Relaxed structures: IrRh3

Films of IrRh3 with (111) faces were cut to different thicknesses. Each has the bulk's composition, and bare surfaces. The in-plane lattice was held at the bulk's, and all atoms relaxed.

IrRh3 (Pm-3m), relaxed in r2SCAN+SOC:
{"group": "Pm-3m", "cell": {"a": 3.812}, "sites": [["Ir", "1a", 0, 0, 0], ["Rh", "3c", 0, 0.5, 0.5]]}

The (111) surface of IrRh3 (Pm-3m), 4.4 Å film, relaxed in r2SCAN:
8
Lattice="5.3883 0 0 -2.6942 4.6664 0 0 0 15.1894" pbc="T T F"
Rh 0 1.559 6.517
Rh -1.344 3.887 6.517
Rh 1.344 3.887 6.517
Ir 2.694 1.555 6.593
Ir 0 3.111 8.596
Rh 1.35 0.779 8.672
Rh 4.038 0.779 8.672
Rh 2.694 3.108 8.672

The (111) surface of IrRh3 (Pm-3m), 4.4 Å film, relaxed in PBEsol:
8
Lattice="5.3617 0 0 -2.6808 4.6433 0 0 0 15.1894" pbc="T T F"
Rh 0 1.55 6.524
Rh -1.339 3.869 6.524
Rh 1.339 3.869 6.524
Ir 2.681 1.548 6.59
Ir 0 3.096 8.6
Rh 1.342 0.775 8.665
Rh 4.02 0.775 8.665
Rh 2.681 3.094 8.665

The (111) surface of IrRh3 (Pm-3m), 4.4 Å film, relaxed in r2SCAN+SOC:
8
Lattice="5.3911 0 0 -2.6956 4.6688 0 0 0 15.1894" pbc="T T F"
Rh 0 1.561 6.518
Rh -1.344 3.888 6.518
Rh 1.344 3.888 6.518
Ir 2.696 1.556 6.584
Ir 0 3.113 8.606
Rh 1.352 0.781 8.671
Rh 4.039 0.781 8.671
Rh 2.696 3.108 8.671

The (111) surface of IrRh3 (Pm-3m), 6.6 Å film, relaxed in r2SCAN:
12
Lattice="5.3883 0 0 -2.6942 4.6664 0 0 0 17.3787" pbc="T T F"
Rh 0 1.567 6.543
Rh -1.337 3.883 6.543
Rh 1.337 3.883 6.543
Ir 2.694 1.555 6.566
Rh 1.347 0.778 8.689
Rh 4.041 0.778 8.689
Ir 0 3.111 8.689
Rh 2.694 3.111 8.689
Ir 0 0 10.813
Rh -1.337 2.339 10.836
Rh 1.337 2.339 10.836
Rh 0 4.655 10.836

The (111) surface of IrRh3 (Pm-3m), 6.6 Å film, relaxed in PBEsol:
12
Lattice="5.3617 0 0 -2.6808 4.6433 0 0 0 17.3787" pbc="T T F"
Ir 2.681 1.548 6.568
Rh 0 1.557 6.551
Rh -1.333 3.865 6.551
Rh 1.333 3.865 6.551
Rh 1.34 0.774 8.689
Rh 4.021 0.774 8.689
Ir 0 3.096 8.689
Rh 2.681 3.096 8.689
Ir 0 0 10.81
Rh -1.333 2.326 10.827
Rh 1.333 2.326 10.827
Rh 0 4.634 10.827

The (111) surface of IrRh3 (Pm-3m), 6.6 Å film, relaxed in r2SCAN+SOC:
12
Lattice="5.3911 0 0 -2.6956 4.6688 0 0 0 17.3787" pbc="T T F"
Rh 0 1.567 6.543
Rh -1.338 3.885 6.543
Rh 1.338 3.885 6.543
Ir 2.696 1.556 6.557
Rh 1.348 0.778 8.689
Rh 4.043 0.778 8.689
Ir 0 3.113 8.689
Rh 2.696 3.113 8.689
Ir 0 0 10.822
Rh -1.338 2.34 10.835
Rh 1.338 2.34 10.835
Rh 0 4.658 10.835

The (111) surface of IrRh3 (Pm-3m), 8.8 Å film, relaxed in r2SCAN:
16
Lattice="5.3883 0 0 -2.6942 4.6664 0 0 0 19.5681" pbc="T T F"
Rh 0 1.557 6.54
Rh -1.346 3.888 6.54
Rh 1.346 3.888 6.54
Ir 2.694 1.555 6.55
Rh 1.344 0.776 8.707
Rh 4.044 0.776 8.707
Ir 0 3.111 8.688
Rh 2.694 3.115 8.707
Ir 0 0 10.88
Rh -1.344 2.335 10.861
Rh 1.344 2.335 10.861
Rh 0 4.663 10.861
Rh 0 1.554 13.028
Ir 2.694 1.555 13.018
Rh -1.349 3.89 13.028
Rh 1.349 3.89 13.028

The (111) surface of IrRh3 (Pm-3m), 8.8 Å film, relaxed in PBEsol:
16
Lattice="5.3617 0 0 -2.6808 4.6433 0 0 0 19.5681" pbc="T T F"
Rh 0 1.549 6.555
Ir 2.681 1.548 6.561
Rh -1.339 3.869 6.555
Rh 1.339 3.869 6.555
Rh 1.338 0.772 8.71
Rh 4.024 0.772 8.71
Ir 0 3.096 8.693
Rh 2.681 3.099 8.71
Ir 0 0 10.875
Rh -1.338 2.323 10.858
Rh 1.338 2.323 10.858
Rh 0 4.64 10.858
Rh 0 1.547 13.014
Ir 2.681 1.548 13.007
Rh -1.341 3.87 13.014
Rh 1.341 3.87 13.014

The (111) surface of IrRh3 (Pm-3m), 8.8 Å film, relaxed in r2SCAN+SOC:
16
Lattice="5.3911 0 0 -2.6956 4.6688 0 0 0 19.5681" pbc="T T F"
Rh 0 1.558 6.537
Ir 2.696 1.556 6.546
Rh -1.346 3.89 6.537
Rh 1.346 3.89 6.537
Rh 1.344 0.776 8.705
Rh 4.047 0.776 8.705
Ir 0 3.113 8.683
Rh 2.696 3.116 8.705
Ir 0 0 10.885
Rh -1.344 2.336 10.863
Rh 1.344 2.336 10.863
Rh 0 4.665 10.863
Rh 0 1.554 13.031
Ir 2.696 1.556 13.022
Rh -1.35 3.892 13.031
Rh 1.35 3.892 13.031

The (111) surface of IrRh3 (Pm-3m), 10.9 Å film, relaxed in r2SCAN:
20
Lattice="5.3883 0 0 -2.6942 4.6664 0 0 0 21.7574" pbc="T T F"
Rh 0 1.555 6.522
Ir 2.694 1.555 6.543
Rh -1.347 3.889 6.522
Rh 1.347 3.889 6.522
Rh 1.346 0.777 8.693
Rh 4.043 0.777 8.693
Ir 0 3.111 8.659
Rh 2.694 3.113 8.693
Ir 0 0 10.879
Rh 2.694 0 10.879
Rh -1.347 2.333 10.879
Rh 1.347 2.333 10.879
Rh 0 1.554 13.064
Ir 2.694 1.555 13.098
Rh -1.348 3.89 13.064
Rh 1.348 3.89 13.064
Rh 1.347 0.778 15.236
Rh 4.042 0.778 15.236
Ir 0 3.111 15.215
Rh 2.694 3.111 15.236

The (111) surface of IrRh3 (Pm-3m), 10.9 Å film, relaxed in PBEsol:
20
Lattice="5.3617 0 0 -2.6808 4.6433 0 0 0 21.7574" pbc="T T F"
Rh 0 1.547 6.542
Rh -1.341 3.87 6.542
Rh 1.341 3.87 6.542
Ir 2.681 1.548 6.558
Rh 1.34 0.773 8.702
Rh 4.022 0.773 8.702
Ir 0 3.096 8.675
Rh 2.681 3.096 8.702
Ir 0 0 10.879
Rh 2.681 0 10.879
Rh -1.34 2.322 10.879
Rh 1.34 2.322 10.879
Rh 0 1.547 13.055
Ir 2.681 1.548 13.082
Rh -1.341 3.87 13.055
Rh 1.341 3.87 13.055
Rh 1.339 0.773 15.216
Rh 4.022 0.773 15.216
Ir 0 3.096 15.2
Rh 2.681 3.097 15.216

The (111) surface of IrRh3 (Pm-3m), 10.9 Å film, relaxed in r2SCAN+SOC:
20
Lattice="5.3911 0 0 -2.6956 4.6688 0 0 0 21.7574" pbc="T T F"
Rh 0 1.557 6.52
Ir 2.696 1.556 6.539
Rh -1.347 3.89 6.52
Rh 1.347 3.89 6.52
Rh 1.347 0.777 8.693
Rh 4.045 0.777 8.693
Ir 0 3.113 8.656
Rh 2.696 3.114 8.693
Ir 0 0 10.879
Rh 2.696 0 10.879
Rh -1.348 2.334 10.879
Rh 1.348 2.334 10.879
Rh 0 1.555 13.065
Ir 2.696 1.556 13.101
Rh -1.349 3.891 13.065
Rh 1.349 3.891 13.065
Rh 1.349 0.779 15.237
Rh 4.043 0.779 15.237
Ir 0 3.113 15.218
Rh 2.696 3.112 15.237
